Computed properties of BaNiRhP2 (I-4m2)

This crystal was derived from BaMnRhP2 (I-4m2) by replacing Mn by Ni.

Structure relaxed by r2SCAN in our DFT code. Relaxed separately: the hybrid HSE06 (our DFT code), PBEsol (our DFT code) and the machine-learned potential MACE-MPA-0.

Computing times, on virtual CPUs of a shared AMD EPYC server
Method | k-points | One run
r2SCAN (our DFT code) | 9×9×9 | 54 s on 1 CPU
r2SCAN (VASP) | 9×9×9 | not given
PBEsol (our DFT code) | 9×9×9 | 39 s on 1 CPU
MS-B86bl (VASP) | 9×9×9 | not given
r2SCAN+rVV10 (our DFT code) | 9×9×9 | 30 s on 1 CPU
HSE06 (our DFT code) | 7×7×7 | 51 s on 4 CPUs
MACE-MPA-0 | n/a | under 1 s on 1 CPU
PBEsol+DMFT (w2dynamics) | 10×10×10 | not given
One run is the wall time to compute the 5-atom cell from scratch, at fixed geometry with those k-points, plus any analysis of its bands, orbitals and charges, which differs between methods. DMFT's k-points and times are for primitive cells, which can have fewer atoms, and one run covers its bands and all the iterations of its loop.

The properties listed below are for a state with no moment on Ni. The formation energy's elemental references include orthorhombic P. HSE06 tends to make a metal's bands too wide and its moments too large, so a GGA is often nearer to measurement. The density of states is a broadened average over interpolated bands, and can be 20% or more from the value at the Fermi level itself.

Property | r2SCAN | HSE06 | PBEsol | MACE-MPA-0
Formation energy (eV/atom) | −0.954 | −0.924 | −0.906 | −0.855
Volume per atom (Å³) | 19.29 | 19.15 | 18.53 | 19.66
Bulk modulus (GPa) | n/a | n/a | 83 | 68
Density of states at E_F (states/eV per atom) | 0.77 | 0.59 | 0.85 | n/a
Highest phonon at Γ (cm⁻¹) | 364 | 367 | 368 | 293

It has no band gap in r2SCAN. It has none in HSE06 either. Dynamical mean-field theory (PBEsol+DMFT in w2dynamics; U = 8.5 eV and J = 0.93 eV on Ni d; U = 4.5 eV and J = 0.67 eV on Rh d; a static U of 2 eV on P p) describes the paramagnet at 600 K. Such results depend on U and J, and some true Mott insulators stay metals. The paramagnet is a Fermi liquid. It has a mass enhancement of 1.2 and no large unscreened d moment.

At 0 K, r2SCAN finds no imaginary vibration at the zone centre.

Tetragonal, I-4m2 (No. 119), with a = 3.944 Å, c = 12.398 Å
P 4e (0, 0, 0.3447)
Ni 2d (1/2, 0, 1/4)
Rh 2c (0, 1/2, 1/4)
Ba 2a (0, 0, 0)